Trigonal RuCoNi2 from first principles

RuCoNi2 was modelled from FeCoNi2 (R-3m; itself made from Ni by substitution) by replacing Fe by Ru.

The geometry is from PBEsol (VASP, 500 eV cutoff) under symmetry constraints. Single-point runs followed with LAK (VASP). Values from the machine-learned potential PET-OMat-S follow a separate relaxation.

Computing times, on virtual CPUs of a shared server
Method | k-points | One run
PBEsol (VASP) | 17×17×17 | 3.1 min on 8 CPUs
LAK (VASP) | 17×17×17 | 13 min on 12 CPUs
PET-OMat-S | n/a | 1.1 s on 1 CPU
One run is the wall time to compute the 4-atom cell from scratch, at fixed geometry with those k-points, plus any analysis of its bands, orbitals and charges, which differs between methods.

The plasma energy is the unscreened one, from the bands' slopes on the Fermi surface, which was sampled on a fine grid of its own, and not on the k-mesh. It is not the plasmon's energy, which is shifted by transitions between bands. Among metals that have been measured, Drude fits to optical data mostly come within 10% of such values for simple and noble metals. They are up to about 40% lower for transition metals and their compounds, and lower still for strongly correlated ones. The mean over directions is a root mean square. Bulk RuCoNi2 was computed with parallel spins. At its relaxed geometry under PBEsol, one antiparallel start ends about 60 meV per magnetic atom higher, and no other order was tried.

The crystal is trigonal (R-3m). Its primitive cell in POSCAR format:
RuCoNi2
1.0
1.2673 2.1951 0
-1.2673 2.1951 0
0 -1.4634 8.1387
Ru Co Ni
1 1 2
Direct
0.5 0.5 0.5
0 0 0
0.7474 0.7474 0.2423
0.2526 0.2526 0.7577

At 0 K, PET-OMat-S finds no imaginary vibration in a supercell of 64 atoms. In PBEsol it is unstable against its elements.

Property | Method and value
Formation energy (eV/atom) | PBEsol gives 0.139, PET-OMat-S gives 0.133
Spin moment per atom (μB) | PBEsol gives 0.62, LAK gives 1.04
Volume per atom (Å³) | PBEsol gives 11.32, PET-OMat-S gives 11.77
Drude plasma energy (mean over directions), in eV | PBEsol gives 6.30

It has no band gap in PBEsol, and the states at the Fermi level are mainly Ni d, Co d and Ru d.